Relaxed structures: TiSi4C5

In TiSi4C5, one Si atom in 16 (site 2 of 4) was replaced by Al, P or Sb. All runs used one cell of 40 atoms, in which the atoms and the lattice relaxed.

Al substituting for Si (site 2 of 4) in TiSi4C5 (R3m), 1 in 16, relaxed in r2SCAN (VASP):
{"group": "R3m", "cell": {"a": 6.244, "c": 38.948}, "sites": [["Al", "3a", 0, 0, 0.8516], ["C", "3a", 0, 0, 0.1024], ["C", "3a", 0, 0, 0.3628], ["C", "3a", 0, 0, 0.5017], ["C", "3a", 0, 0, 0.6312], ["C", "3a", 0, 0, 0.9022], ["C", "9b", 0.0002, 0.5001, 0.1041], ["C", "9b", 0.0004, 0.5002, 0.9], ["C", "9b", 0.0019, 0.501, 0.3623], ["C", "9b", 0.1675, 0.3351, 0.9651], ["C", "9b", 0.1738, 0.3476, 0.8339], ["Si", "3a", 0, 0, 0.3145], ["Si", "3a", 0, 0, 0.4527], ["Si", "3a", 0, 0, 0.5825], ["Si", "9b", 0.0003, 0.5002, 0.314], ["Si", "9b", 0.0013, 0.5006, 0.8511], ["Si", "9b", 0.0013, 0.5006, 0.583], ["Si", "9b", 0.1675, 0.3351, 0.7856], ["Ti", "3a", 0, 0, 0.0497], ["Ti", "9b", 0.1669, 0.3337, 0.3839]]}

Al substituting for Si (site 2 of 4) in TiSi4C5 (R3m), 1 in 16, relaxed in PBEsol (VASP):
{"group": "R3m", "cell": {"a": 6.237, "c": 38.914}, "sites": [["Al", "3a", 0, 0, 0.1485], ["C", "3a", 0, 0, 0.0978], ["C", "3a", 0, 0, 0.3687], ["C", "3a", 0, 0, 0.4984], ["C", "3a", 0, 0, 0.6369], ["C", "3a", 0, 0, 0.8979], ["C", "9b", 0.0018, 0.5009, 0.3682], ["C", "9b", 0.0146, 0.5073, 0.4996], ["C", "9b", 0.1668, 0.3336, 0.2294], ["C", "9b", 0.1669, 0.3337, 0.4333], ["C", "9b", 0.1677, 0.3355, 0.9708], ["Si", "3a", 0, 0, 0.4175], ["Si", "3a", 0, 0, 0.5475], ["Si", "3a", 0, 0, 0.6853], ["Si", "9b", 0.0018, 0.5009, 0.548], ["Si", "9b", 0.1668, 0.3337, 0.0192], ["Si", "9b", 0.1672, 0.3343, 0.7503], ["Si", "9b", 0.1672, 0.3343, 0.4822], ["Ti", "3a", 0, 0, 0.9503], ["Ti", "9b", 0.0004, 0.5002, 0.9493]]}

P substituting for Si (site 2 of 4) in TiSi4C5 (R3m), 1 in 16, relaxed in r2SCAN (VASP):
{"group": "R3m", "cell": {"a": 6.208, "c": 38.904}, "sites": [["C", "3a", 0, 0, 0.1061], ["C", "3a", 0, 0, 0.3614], ["C", "3a", 0, 0, 0.5018], ["C", "3a", 0, 0, 0.6312], ["C", "3a", 0, 0, 0.8985], ["C", "9b", 0.0002, 0.5001, 0.1045], ["C", "9b", 0.0015, 0.5007, 0.6307], ["C", "9b", 0.0091, 0.5046, 0.5025], ["C", "9b", 0.167, 0.334, 0.2333], ["C", "9b", 0.1674, 0.3347, 0.6952], ["P", "3a", 0, 0, 0.8514], ["Si", "3a", 0, 0, 0.3138], ["Si", "3a", 0, 0, 0.4522], ["Si", "3a", 0, 0, 0.5831], ["Si", "9b", 0.002, 0.501, 0.4521], ["Si", "9b", 0.1667, 0.3334, 0.6475], ["Si", "9b", 0.1678, 0.3357, 0.916], ["Si", "9b", 0.1693, 0.3385, 0.1849], ["Ti", "3a", 0, 0, 0.0506], ["Ti", "9b", 0.0006, 0.5003, 0.0499]]}

P substituting for Si (site 2 of 4) in TiSi4C5 (R3m), 1 in 16, relaxed in PBEsol (VASP):
{"group": "R3m", "cell": {"a": 6.202, "c": 38.846}, "sites": [["C", "3a", 0, 0, 0.1059], ["C", "3a", 0, 0, 0.3617], ["C", "3a", 0, 0, 0.5016], ["C", "3a", 0, 0, 0.6314], ["C", "3a", 0, 0, 0.8984], ["C", "9b", 0.0002, 0.5001, 0.1042], ["C", "9b", 0.0015, 0.5008, 0.6309], ["C", "9b", 0.0095, 0.5048, 0.5023], ["C", "9b", 0.167, 0.334, 0.2333], ["C", "9b", 0.1675, 0.335, 0.6956], ["P", "3a", 0, 0, 0.8513], ["Si", "3a", 0, 0, 0.3139], ["Si", "3a", 0, 0, 0.4519], ["Si", "3a", 0, 0, 0.5831], ["Si", "9b", 0.0022, 0.5011, 0.4519], ["Si", "9b", 0.1667, 0.3335, 0.6477], ["Si", "9b", 0.1677, 0.3355, 0.916], ["Si", "9b", 0.1692, 0.3383, 0.1847], ["Ti", "3a", 0, 0, 0.0509], ["Ti", "9b", 0.0006, 0.5003, 0.0501]]}

Sb substituting for Si (site 2 of 4) in TiSi4C5 (R3m), 1 in 16, relaxed in r2SCAN (VASP):
{"group": "R3m", "cell": {"a": 6.271, "c": 39.186}, "sites": [["C", "3a", 0, 0, 0.1026], ["C", "3a", 0, 0, 0.3627], ["C", "3a", 0, 0, 0.5021], ["C", "3a", 0, 0, 0.631], ["C", "3a", 0, 0, 0.9043], ["C", "9b", 0.0006, 0.5003, 0.9001], ["C", "9b", 0.0019, 0.5009, 0.3619], ["C", "9b", 0.1667, 0.3334, 0.4379], ["C", "9b", 0.1677, 0.3354, 0.9652], ["C", "9b", 0.1794, 0.3588, 0.8334], ["Sb", "3a", 0, 0, 0.8508], ["Si", "3a", 0, 0, 0.3153], ["Si", "3a", 0, 0, 0.4522], ["Si", "3a", 0, 0, 0.583], ["Si", "9b", 0.0011, 0.5005, 0.3145], ["Si", "9b", 0.1667, 0.3334, 0.1845], ["Si", "9b", 0.1683, 0.3367, 0.784], ["Si", "9b", 0.1695, 0.339, 0.9175], ["Ti", "3a", 0, 0, 0.0488], ["Ti", "9b", 0.1671, 0.3341, 0.3833]]}

Sb substituting for Si (site 2 of 4) in TiSi4C5 (R3m), 1 in 16, relaxed in PBEsol (VASP):
{"group": "R3m", "cell": {"a": 6.264, "c": 39.123}, "sites": [["C", "3a", 0, 0, 0.1023], ["C", "3a", 0, 0, 0.3631], ["C", "3a", 0, 0, 0.5019], ["C", "3a", 0, 0, 0.6312], ["C", "3a", 0, 0, 0.9044], ["C", "9b", 0, 0.5, 0.1043], ["C", "9b", 0.0005, 0.5003, 0.9], ["C", "9b", 0.0021, 0.5011, 0.3622], ["C", "9b", 0.1677, 0.3355, 0.9654], ["C", "9b", 0.1797, 0.3593, 0.8332], ["Sb", "3a", 0, 0, 0.8507], ["Si", "3a", 0, 0, 0.3155], ["Si", "3a", 0, 0, 0.452], ["Si", "3a", 0, 0, 0.5829], ["Si", "9b", 0.0011, 0.5006, 0.3146], ["Si", "9b", 0.1669, 0.3337, 0.1844], ["Si", "9b", 0.1683, 0.3367, 0.7837], ["Si", "9b", 0.1696, 0.3393, 0.9175], ["Ti", "3a", 0, 0, 0.0489], ["Ti", "9b", 0.1671, 0.3341, 0.3836]]}
